Relaxed structures: Cd2HgZn2Te5

One point defect at a time was put into Cd2HgZn2Te5: Zn vacancy (site 1 of 2); Cd vacancy (site 2 of 2); O interstitial. The perfect cell has 30 atoms. Its lattice was held, and the atoms relaxed.

A neutral Zn vacancy (site 1 of 2) in Cd2HgZn2Te5 (Cm), 30-atom cell, relaxed in r2SCAN:
29
Lattice="6.7607 3.9033 0 6.7607 -3.9033 0 2.2535 -1.3011 -18.5159" pbc="T T T"
Te 4.512 -2.597 -17.732
Te 9.005 -2.596 -17.735
Te 6.759 1.293 -17.734
Cd 4.504 0.002 -16.661
Cd 9.014 0.001 -16.659
Cd 13.521 -0.002 -16.661
Te 4.503 0.002 -13.813
Te 9.016 0.003 -13.812
Te 13.519 -0.003 -13.813
Cd 2.252 -1.3 -12.711
Cd 6.759 -1.301 -12.721
Cd 11.267 -1.301 -12.711
Te 2.26 -1.295 -9.878
Te 6.751 -1.295 -9.886
Te 11.266 -1.309 -9.879
Zn 9.002 -2.595 -9.018
Zn 6.769 1.306 -9.019
Zn 11.268 1.292 -9.019
Te 9.005 -2.596 -6.394
Te 6.779 1.305 -6.395
Te 11.274 1.284 -6.395
Zn 9.021 -0.002 -5.782
Zn 13.527 -0.005 -5.782
Te 4.505 -0.001 -3.379
Te 6.763 -3.903 -3.042
Te 9.016 -0.001 -3.042
Hg 11.271 -1.439 -2.086
Hg 2.374 -1.235 -2.082
Hg 6.641 -1.231 -2.086

A neutral Zn vacancy (site 1 of 2) in Cd2HgZn2Te5 (Cm), 30-atom cell, relaxed in PBEsol (doubtful: it relaxed to a cell whose proportions differ from the given one's by over 8%):
29
Lattice="6.7013 3.869 0.0003 6.7013 -3.8689 0.0001 2.2332 -1.2899 -18.3233" pbc="T T T"
Te 4.478 -2.571 -17.563
Te 8.922 -2.571 -17.564
Te 6.699 1.276 -17.563
Cd 4.46 0.004 -16.49
Cd 8.94 0.004 -16.493
Cd 13.402 -0.006 -16.493
Te 4.462 0.002 -13.665
Te 8.937 0.003 -13.668
Te 13.4 -0.005 -13.668
Cd 6.701 -1.291 -12.585
Cd 11.167 -1.289 -12.572
Cd 8.932 2.579 -12.572
Te 2.234 -1.287 -9.761
Te 6.693 -1.286 -9.771
Te 11.165 -1.293 -9.761
Zn 8.925 -2.574 -8.91
Zn 6.703 1.291 -8.911
Zn 11.167 1.286 -8.911
Te 4.474 -2.56 -6.295
Te 8.958 -2.593 -6.294
Te 6.688 1.275 -6.295
Zn 8.942 -0.003 -5.724
Zn 13.408 -0.005 -5.724
Te 4.467 0.001 -3.426
Te 6.703 -3.868 -3.009
Te 8.936 -0.001 -3.009
Hg 11.172 -1.44 -2.082
Hg 2.367 -1.215 -2.083
Hg 6.569 -1.212 -2.083

A neutral Cd vacancy (site 2 of 2) in Cd2HgZn2Te5 (Cm), 30-atom cell, relaxed in r2SCAN:
29
Lattice="6.7607 3.9033 0 6.7607 -3.9033 0 2.2535 -1.3011 -18.5159" pbc="T T T"
Te 9.244 -2.735 -17.574
Te 4.511 -2.345 -17.577
Te 6.54 1.169 -17.577
Cd 9.02 -0.002 -16.781
Cd 13.526 -0.004 -16.781
Te 4.502 0.003 -14.073
Te 6.755 -3.901 -13.872
Te 9.009 0.004 -13.872
Cd 11.262 -1.393 -12.871
Cd 6.675 -1.252 -12.871
Cd 2.331 -1.25 -12.871
Te 2.251 -1.296 -9.979
Te 6.755 -1.298 -9.98
Te 11.262 -1.302 -9.979
Zn 4.503 -2.598 -9.175
Zn 9.012 -2.601 -9.168
Zn 6.755 1.302 -9.175
Te 9.015 -2.603 -6.475
Te 6.763 1.301 -6.486
Te 11.269 1.299 -6.486
Zn 4.517 -0.006 -5.66
Zn 9.016 0.008 -5.658
Zn 13.515 -0.005 -5.658
Te 6.791 -3.89 -3.001
Te 4.485 0.013 -3.002
Te 9.018 -0.033 -3.001
Hg 6.699 -1.265 -1.793
Hg 11.338 -1.265 -1.794
Hg 9.018 2.523 -1.794

A neutral Cd vacancy (site 2 of 2) in Cd2HgZn2Te5 (Cm), 30-atom cell, relaxed in PBEsol (doubtful: it relaxed to a cell whose proportions differ from the given one's by over 8%):
29
Lattice="6.7013 3.869 0.0003 6.7013 -3.8689 0.0001 2.2332 -1.2899 -18.3233" pbc="T T T"
Te 9.198 -2.732 -17.356
Te 4.472 -2.285 -17.362
Te 6.448 1.138 -17.361
Cd 8.941 -0.002 -16.618
Cd 13.407 -0.005 -16.618
Te 4.464 0.002 -13.998
Te 6.696 -3.867 -13.732
Te 8.93 0.003 -13.732
Cd 11.163 -1.395 -12.758
Cd 2.321 -1.233 -12.758
Cd 6.607 -1.236 -12.757
Te 2.233 -1.283 -9.893
Te 6.693 -1.285 -9.893
Te 11.162 -1.293 -9.893
Zn 4.463 -2.576 -9.091
Zn 8.931 -2.577 -9.08
Zn 6.696 1.292 -9.091
Te 8.935 -2.579 -6.401
Te 6.703 1.291 -6.417
Te 11.169 1.287 -6.417
Zn 4.477 -0.006 -5.593
Zn 8.935 0.008 -5.589
Zn 13.395 -0.005 -5.589
Te 6.72 -3.861 -2.946
Te 4.456 0.006 -2.948
Te 8.937 -0.02 -2.946
Hg 6.661 -1.266 -1.757
Hg 11.216 -1.266 -1.762
Hg 8.938 2.526 -1.762
